Relaxed structures: CrCl3

A uniaxial stress strained CrCl3 along [11-20]. Positive strain is tensile. The atoms and the rest of the lattice relaxed, so that the only stress is the imposed one.

CrCl3 (R-3), spin-polarized, relaxed in r2SCAN+rVV10:
{"group": "R-3", "cell": {"a": 5.96, "c": 17.236}, "sites": [["Cl", "18f", 0.0006, 0.3534, 0.4227], ["Cr", "6c", 0, 0, 0.1665]]}

CrCl3 (R-3), -0.75% uniaxial strain along [11-20], spin-polarized, relaxed in r2SCAN+rVV10:
{"group": "P-1", "cell": {"a": 5.916, "b": 5.958, "c": 6.686, "alpha": 63.76, "beta": 63.9, "gamma": 60.23}, "sites": [["Cl", "2i", 0.0711, 0.4235, 0.7316], ["Cl", "2i", 0.225, 0.931, 0.2678], ["Cl", "2i", 0.4226, 0.7757, 0.7323], ["Cr", "2i", 0.1662, 0.1672, 0.5005]]}

CrCl3 (R-3), -0.75% uniaxial strain along [11-20], spin-polarized, relaxed in rVV10:
{"group": "P-1", "cell": {"a": 5.969, "b": 6.013, "c": 6.662, "alpha": 90.32, "beta": 116.46, "gamma": 119.76}, "sites": [["Cl", "2i", 0.1588, 0.9319, 0.7361], ["Cl", "2i", 0.1951, 0.7737, 0.2637], ["Cl", "2i", 0.4927, 0.4223, 0.2645], ["Cr", "2i", 0.3333, 0.1672, 0.4994]]}

CrCl3 (R-3), -1.5% uniaxial strain along [11-20], spin-polarized, relaxed in r2SCAN+rVV10:
{"group": "P-1", "cell": {"a": 5.871, "b": 5.957, "c": 6.674, "alpha": 63.95, "beta": 64.25, "gamma": 60.48}, "sites": [["Cl", "2i", 0.0729, 0.4236, 0.7313], ["Cl", "2i", 0.2254, 0.9313, 0.2675], ["Cl", "2i", 0.4219, 0.7759, 0.7327], ["Cr", "2i", 0.1658, 0.168, 0.5004]]}

CrCl3 (R-3), -1.5% uniaxial strain along [11-20], spin-polarized, relaxed in rVV10:
{"group": "P-1", "cell": {"a": 5.924, "b": 6.013, "c": 6.651, "alpha": 63.58, "beta": 63.89, "gamma": 60.49}, "sites": [["Cl", "2i", 0.0723, 0.4225, 0.735], ["Cl", "2i", 0.2272, 0.9323, 0.2636], ["Cl", "2i", 0.4207, 0.774, 0.7367], ["Cr", "2i", 0.1658, 0.168, 0.5006]]}

CrCl3 (R-3), -2.25% uniaxial strain along [11-20], spin-polarized, relaxed in r2SCAN+rVV10:
{"group": "P-1", "cell": {"a": 5.826, "b": 5.956, "c": 6.662, "alpha": 64.15, "beta": 64.62, "gamma": 60.72}, "sites": [["Cl", "2i", 0.0749, 0.4238, 0.731], ["Cl", "2i", 0.2256, 0.9316, 0.2672], ["Cl", "2i", 0.4213, 0.7761, 0.733], ["Cr", "2i", 0.1655, 0.1687, 0.5004]]}

CrCl3 (R-3), -2.25% uniaxial strain along [11-20], spin-polarized, relaxed in rVV10:
{"group": "P-1", "cell": {"a": 5.879, "b": 6.013, "c": 6.64, "alpha": 63.77, "beta": 64.25, "gamma": 60.73}, "sites": [["Cl", "2i", 0.0743, 0.4227, 0.7347], ["Cl", "2i", 0.2275, 0.9326, 0.2633], ["Cl", "2i", 0.42, 0.7742, 0.7371], ["Cr", "2i", 0.1654, 0.1688, 0.5005]]}

CrCl3 (R-3), -2.25% uniaxial strain along [11-20], other dimensions held, spin-polarized, relaxed in r2SCAN+rVV10:
{"group": "P-1", "cell": {"a": 5.826, "b": 5.927, "c": 6.672, "alpha": 63.95, "beta": 64.11, "gamma": 60.56}, "sites": [["Cl", "2i", 0.072, 0.7743, 0.7338], ["Cl", "2i", 0.2285, 0.5767, 0.2681], ["Cl", "2i", 0.4256, 0.0692, 0.7337], ["Cr", "2i", 0.1656, 0.1682, 0.5005]]}

CrCl3 (R-3), -2.25% uniaxial strain along [11-20], other dimensions held, spin-polarized, relaxed in rVV10:
{"group": "P-1", "cell": {"a": 5.879, "b": 5.981, "c": 6.641, "alpha": 63.56, "beta": 63.73, "gamma": 60.56}, "sites": [["Cl", "2i", 0.0711, 0.7722, 0.7381], ["Cl", "2i", 0.2308, 0.5778, 0.2641], ["Cl", "2i", 0.4243, 0.0684, 0.7379], ["Cr", "2i", 0.1656, 0.1682, 0.5006]]}
